Relaxed structures: Ta2SiGe

One point defect at a time was put into Ta2SiGe: Si vacancy; Ta-on-Si antisite. The perfect cell has 32 atoms. Its lattice was held, and the atoms relaxed.

Ta2SiGe (Pmm2), relaxed in r2SCAN (VASP):
{"group": "Pmm2", "cell": {"a": 3.26, "b": 4.014, "c": 4.997}, "sites": [["Ge", "1b", 0, 0.5, 0.3773], ["Si", "1d", 0.5, 0.5, 0.877], ["Ta", "1a", 0, 0, 0.0173], ["Ta", "1c", 0.5, 0, 0.5254]]}

Ta2SiGe (Pmm2), relaxed in PBEsol (GPAW):
{"group": "Pmm2", "cell": {"a": 3.187, "b": 4.049, "c": 4.995}, "sites": [["Ge", "1b", 0, 0.5, 0.3745], ["Si", "1d", 0.5, 0.5, 0.8744], ["Ta", "1a", 0, 0, 0.0204], ["Ta", "1c", 0.5, 0, 0.5277]]}

A neutral Si vacancy in Ta2SiGe (Pmm2), 32-atom cell, relaxed in r2SCAN (VASP):
{"group": "Imm2", "cell": {"a": 8.027, "b": 13.042, "c": 9.994}, "sites": [["Ge", "4d", 0, 0.108, 0.4686], ["Ge", "4d", 0, 0.1171, 0.9431], ["Ge", "4d", 0, 0.3671, 0.9261], ["Ge", "4d", 0, 0.3707, 0.4198], ["Si", "2a", 0, 0, 0.1779], ["Si", "2b", 0, 0.5, 0.2093], ["Si", "2b", 0, 0.5, 0.7046], ["Si", "4d", 0, 0.2578, 0.6876], ["Si", "4d", 0, 0.2603, 0.1822], ["Ta", "4c", 0.2234, 0.5, 0.0174], ["Ta", "4c", 0.2335, 0.5, 0.5133], ["Ta", "8e", 0.2338, 0.1242, 0.7557], ["Ta", "8e", 0.2338, 0.1267, 0.2581], ["Ta", "8e", 0.2455, 0.2505, 0.5095]]}

A neutral Si vacancy in Ta2SiGe (Pmm2), 32-atom cell, relaxed in PBEsol (GPAW):
{"group": "Imm2", "cell": {"a": 8.098, "b": 12.749, "c": 9.99}, "sites": [["Ge", "4d", 0, 0.1118, 0.4605], ["Ge", "4d", 0, 0.1185, 0.9362], ["Ge", "4d", 0, 0.3687, 0.931], ["Ge", "4d", 0, 0.3718, 0.4249], ["Si", "2a", 0, 0, 0.1813], ["Si", "2b", 0, 0.5, 0.2009], ["Si", "2b", 0, 0.5, 0.6973], ["Si", "4d", 0, 0.2552, 0.6883], ["Si", "4d", 0, 0.2565, 0.183], ["Ta", "4c", 0.2317, 0.5, 0.0168], ["Ta", "4c", 0.2406, 0.5, 0.5135], ["Ta", "8e", 0.2395, 0.1259, 0.26], ["Ta", "8e", 0.2396, 0.1242, 0.7568], ["Ta", "8e", 0.2472, 0.251, 0.5113]]}

A neutral Ta-on-Si antisite in Ta2SiGe (Pmm2), 32-atom cell, relaxed in r2SCAN (VASP):
{"group": "Imm2", "cell": {"a": 8.027, "b": 13.042, "c": 9.994}, "sites": [["Ge", "4d", 0, 0.1259, 0.4355], ["Ge", "4d", 0, 0.1371, 0.9225], ["Ge", "4d", 0, 0.3739, 0.9533], ["Ge", "4d", 0, 0.386, 0.4573], ["Si", "2a", 0, 0, 0.1956], ["Si", "2b", 0, 0.5, 0.1759], ["Si", "2b", 0, 0.5, 0.6764], ["Si", "4d", 0, 0.233, 0.1877], ["Si", "4d", 0, 0.2335, 0.6897], ["Ta", "2a", 0, 0, 0.7218], ["Ta", "4c", 0.2234, 0, 0.003], ["Ta", "4c", 0.247, 0, 0.5084], ["Ta", "8e", 0.2237, 0.371, 0.2566], ["Ta", "8e", 0.2357, 0.3759, 0.7573], ["Ta", "8e", 0.2467, 0.2519, 0.512]]}

A neutral Ta-on-Si antisite in Ta2SiGe (Pmm2), 32-atom cell, relaxed in PBEsol (GPAW):
{"group": "Imm2", "cell": {"a": 8.098, "b": 12.749, "c": 9.99}, "sites": [["Ge", "4d", 0, 0.1237, 0.4391], ["Ge", "4d", 0, 0.1358, 0.9247], ["Ge", "4d", 0, 0.374, 0.9447], ["Ge", "4d", 0, 0.3836, 0.4514], ["Si", "2a", 0, 0, 0.1918], ["Si", "2b", 0, 0.5, 0.1808], ["Si", "2b", 0, 0.5, 0.6772], ["Si", "4d", 0, 0.2352, 0.1843], ["Si", "4d", 0, 0.2374, 0.6884], ["Ta", "2a", 0, 0, 0.7192], ["Ta", "4c", 0.2291, 0, 0.004], ["Ta", "4c", 0.2477, 0.5, 0.0127], ["Ta", "8e", 0.2283, 0.3706, 0.2587], ["Ta", "8e", 0.2413, 0.3767, 0.759], ["Ta", "8e", 0.2477, 0.2514, 0.5124]]}
